Tetragonal NbNi2Zn from first principles

This crystal was modelled from NbNi2In (P4/mmm; itself made from TiNi2Sn by substitution) by replacing In by Zn.

Method
VASP relaxed the cell in PBEsol, with PBE PAW potentials (Ni, Zn, Nb_sv), a 450 eV cutoff, Gaussian smearing of 0.1 eV. A copy was also relaxed with the machine-learned potential PET-OMat-S.

Computing times, on virtual CPUs of a shared server
Method | k-points | One run
PBEsol (VASP) | 12×12×7 | 60 s on 1 CPU
rSCAN (VASP) | 12×12×7 | 4.1 min on 1 CPU
PET-OMat-S | n/a | under 1 s on 1 CPU
One run is the wall time to compute the 4-atom cell from scratch, at fixed geometry with those k-points, plus any analysis of its bands, orbitals and charges, which differs between methods.

The cell's proportions changed by 29% as it relaxed. The density of states is a broadened average over interpolated bands, and can be 20% or more from the value at the Fermi level itself. The properties listed below are for a state with no moment on Ni. The Fermi velocity is from interpolated bands, which at times puts it 10 to 20% too low.

Structure
The crystal is tetragonal (P4/mmm). Its primitive cell in fractional coordinates:
a, b, c = 2.73, 2.73, 6.786 Å; α, β, γ = 90°, 90°, 90°
Ni 0.5 0.5 0.2302
Ni 0.5 0.5 0.7698
Nb 0 0 0.5
Zn 0 0 0

Properties
Property | PBEsol | PET-OMat-S
Formation energy (eV/atom) | −0.247 | −0.218
Volume per atom (Å³) | 12.65 | 13.23
Bulk modulus (GPa) | n/a | 166
Density of states at E_F (states/eV per atom) | 0.56 | n/a
Mean Fermi velocity (10⁵ m/s) | 4.2 | n/a

It has no band gap in PBEsol, and the states at the Fermi level are mainly Ni d and Nb d.

Stability
At 0 K, PET-OMat-S finds no imaginary vibration in a supercell of 64 atoms.